Crystal record: Hf3Nb3Pd2 (Immm)

Hf3Nb3Pd2 was derived from Nb3Pd (Cmmm) by replacing 50% of the Nb by Hf in an ordered pattern.

How was it computed?
The geometry is from r2SCAN (our DFT code, 500 eV cutoff) under symmetry constraints. Values from PBEsol (our DFT code) and the machine-learned potential SevenNet-l3i5 follow a separate relaxation.

Computing times, on virtual CPUs of a shared AMD EPYC server
Method | k-points | One run
r2SCAN (our DFT code) | 11×11×11 | 3.2 min on 2 CPUs
PBEsol (our DFT code) | 11×11×11 | 2.2 min on 2 CPUs
SCAN+rVV10 (VASP) | 11×11×11 | not given
r2SCAN+SOC (our DFT code) | 11×11×11 | 2 min on 8 CPUs
SevenNet-l3i5 | n/a | under 1 s on 1 CPU
One run is the wall time to compute the 8-atom cell from scratch, at fixed geometry with those k-points, plus any analysis of its bands, orbitals and charges, which differs between methods.

The cell's proportions changed by 86% as it relaxed. The density of states is a broadened average over interpolated bands, and can be 20% or more from the value at the Fermi level itself.

Where are the atoms?
The crystal is orthorhombic (Immm). Its primitive cell in extended XYZ format, in Å:
8
Lattice="4.6998 0 0 0 -4.5894 0 -2.3499 2.2947 -6.8913" pbc="T T T"
Hf 0 0 0
Hf 2.35 0 -4.999
Hf 0 -2.295 -1.892
Nb 2.35 -2.295 0
Nb 0 -2.295 -5.228
Nb 2.35 0 -1.663
Pd 2.35 -2.295 -3.436
Pd 0 0 -3.456

What is known of its stability?
At 0 K, r2SCAN finds no imaginary vibration at the zone centre.

What does the calculation predict?
Property | Method and value
Formation energy (eV/atom) | r2SCAN gives −0.215, PBEsol gives −0.220, SevenNet-l3i5 gives −0.299
Volume per atom (Å³) | r2SCAN gives 18.58, PBEsol gives 18.06, SevenNet-l3i5 gives 18.83
Bulk modulus (GPa) | PBEsol gives 156, SevenNet-l3i5 gives 142
Density of states within 0.4 eV of E_F (states/eV per atom) | r2SCAN gives 0.83, PBEsol gives 0.90
Shear modulus (GPa) | PBEsol gives 34, SevenNet-l3i5 gives 22

It has no band gap in r2SCAN, and the states at the Fermi level are mainly Nb d and Hf d. The hybrid HSE12 in our DFT code has no result, as it relaxes the crystal to another structure. The hybrid HSE06 in our DFT code has no result, as it relaxes the crystal to another structure.